Relaxed structures: LiAlO2

In LiAlO2, one Li atom in 8 was replaced by Na, Mg or Pb. All runs used one cell of 32 atoms, in which the atoms and the lattice relaxed.

Na substituting for Li in LiAlO2 (P41212), 1 in 8, relaxed in PBE (Quantum ESPRESSO):
32
Lattice="-5.2997 5.2997 0 -5.2208 -5.2208 0.0102 5.2541 -0.0456 6.4038" pbc="T T T"
Al -4.332 -4.285 0.021
Li -1.02 -0.931 0.003
O -4.126 -0.827 0.141
O -9.435 -0.763 0.162
O -3.805 1.828 1.432
O -3.8 -3.424 1.475
Al -3.566 -1.658 1.607
Na -6.835 1.611 1.607
Li -1.685 1.682 1.602
Al -3.615 3.611 1.602
O -1.8 -1.424 1.74
O -7.052 -1.419 1.783
O -4.397 -1.098 3.074
O 0.839 -1.088 3.053
Al -0.939 -0.892 3.194
Li -4.269 0.972 3.242
Li 0.928 1.017 3.201
Al -6.169 -0.927 3.262
O -1.147 0.883 3.294
O -6.252 0.824 3.534
O -1.504 -1.769 4.64
O -1.566 3.453 4.683
Al -1.648 -3.543 4.85
Li 1.657 -1.683 4.801
Li -3.586 -1.627 4.818
Al -1.727 1.678 4.769
O 1.798 1.517 4.926
O -3.5 1.534 4.978
O -0.794 0.982 6.085
O -0.853 -4.122 6.324
Li -0.942 -1.001 6.377
Al 0.957 0.899 6.356

Mg substituting for Li in LiAlO2 (P41212), 1 in 8, relaxed in PBE (Quantum ESPRESSO):
32
Lattice="-5.2974 5.2974 0 -5.2687 -5.2687 0.014 5.2747 -0.0227 6.3515" pbc="T T T"
O -4.185 -0.836 0.137
O -9.484 -0.823 0.152
O -3.684 -3.484 1.448
O -3.78 1.81 1.458
Al -3.61 -1.663 1.597
Mg -6.93 1.657 1.597
Li -1.68 1.676 1.59
Al -3.607 3.603 1.59
O -1.789 -1.589 1.745
O -7.083 -1.493 1.735
O 0.847 -1.086 3.041
O -4.437 -1.088 3.056
Al -6.221 -0.954 3.202
Al -0.931 -0.932 3.198
Li -4.252 0.966 3.196
Li 0.948 0.973 3.196
O -1.118 0.85 3.303
O -6.392 0.858 3.339
O -1.538 -1.792 4.634
O -1.562 3.486 4.634
Al -1.726 1.703 4.74
Al -1.701 -3.569 4.805
Li -3.623 -1.655 4.786
Li 1.657 -1.672 4.759
O -3.504 1.54 4.911
O 1.785 1.535 4.897
O -0.848 -4.177 6.242
O -0.857 1.096 6.205
Li -0.964 -1.044 6.349
Li 4.298 -0.974 6.334
Al -4.364 0.933 6.347
Al 0.955 0.926 6.342
